Relaxed structures: Hg2Cd2SeSTe2

Biaxial strain was applied to Hg2Cd2SeSTe2 in the (001) plane. Positive strain is tensile. Indices refer to the conventional cell of the ordered crystal (Pmm2). The atoms and the rest of the lattice relaxed, so that the only stress is the imposed one.

Hg2Cd2SeSTe2 (Pmm2), -1% biaxial strain in the (001) plane, relaxed in LDA (VASP):
{"group": "Pmm2", "cell": {"a": 4.338, "b": 17.379, "c": 6.243}, "sites": [["Cd", "1c", 0.5, 0, 0.475], ["Cd", "1d", 0.5, 0.5, 0.477], ["Cd", "2h", 0.5, 0.2418, 0.4766], ["Hg", "2g", 0, 0.1233, 0.0297], ["Hg", "2g", 0, 0.3734, 0.0127], ["S", "2h", 0.5, 0.1215, 0.2518], ["Se", "2h", 0.5, 0.3714, 0.256], ["Te", "1a", 0, 0, 0.7486], ["Te", "1b", 0, 0.5, 0.7482], ["Te", "2g", 0, 0.2461, 0.7488]]}

Hg2Cd2SeSTe2 (Pmm2), -0.5% biaxial strain in the (001) plane, relaxed in LDA (VASP):
{"group": "Pmm2", "cell": {"a": 4.36, "b": 17.467, "c": 6.199}, "sites": [["Cd", "1c", 0.5, 0, 0.4747], ["Cd", "1d", 0.5, 0.5, 0.4768], ["Cd", "2h", 0.5, 0.2418, 0.4764], ["Hg", "2g", 0, 0.1234, 0.0297], ["Hg", "2g", 0, 0.3735, 0.0129], ["S", "2h", 0.5, 0.1215, 0.2519], ["Se", "2h", 0.5, 0.3714, 0.2562], ["Te", "1a", 0, 0, 0.7487], ["Te", "1b", 0, 0.5, 0.7482], ["Te", "2g", 0, 0.2462, 0.7487]]}

Hg2Cd2SeSTe2 (Pmm2), +0.5% biaxial strain in the (001) plane, relaxed in LDA (VASP):
{"group": "Pmm2", "cell": {"a": 4.403, "b": 17.642, "c": 6.108}, "sites": [["Cd", "1c", 0.5, 0, 0.4739], ["Cd", "1d", 0.5, 0.5, 0.4768], ["Cd", "2h", 0.5, 0.2417, 0.476], ["Hg", "2g", 0, 0.1234, 0.0294], ["Hg", "2g", 0, 0.3735, 0.0136], ["S", "2h", 0.5, 0.1215, 0.2517], ["Se", "2h", 0.5, 0.3714, 0.2568], ["Te", "1a", 0, 0, 0.7484], ["Te", "1b", 0, 0.5, 0.7484], ["Te", "2g", 0, 0.2464, 0.7487]]}

Hg2Cd2SeSTe2 (Pmm2), +1% biaxial strain in the (001) plane, relaxed in LDA (VASP):
{"group": "Pmm2", "cell": {"a": 4.425, "b": 17.73, "c": 6.062}, "sites": [["Cd", "1c", 0.5, 0, 0.4735], ["Cd", "1d", 0.5, 0.5, 0.4769], ["Cd", "2h", 0.5, 0.2416, 0.4758], ["Hg", "2g", 0, 0.1235, 0.0292], ["Hg", "2g", 0, 0.3735, 0.014], ["S", "2h", 0.5, 0.1215, 0.2516], ["Se", "2h", 0.5, 0.3714, 0.2571], ["Te", "1a", 0, 0, 0.7482], ["Te", "1b", 0, 0.5, 0.7486], ["Te", "2g", 0, 0.2465, 0.7487]]}

Hg2Cd2SeSTe2 (Pmm2), +1% biaxial strain in the (001) plane, other dimensions held, relaxed in LDA (VASP):
{"group": "Pmm2", "cell": {"a": 4.425, "b": 17.73, "c": 6.153}, "sites": [["Cd", "1c", 0.5, 0, 0.474], ["Cd", "1d", 0.5, 0.5, 0.4774], ["Cd", "2h", 0.5, 0.2418, 0.4763], ["Hg", "2g", 0, 0.1234, 0.0288], ["Hg", "2g", 0, 0.3735, 0.0134], ["S", "2h", 0.5, 0.1216, 0.252], ["Se", "2h", 0.5, 0.3715, 0.2565], ["Te", "1a", 0, 0, 0.7485], ["Te", "1b", 0, 0.5, 0.7486], ["Te", "2g", 0, 0.2464, 0.7488]]}
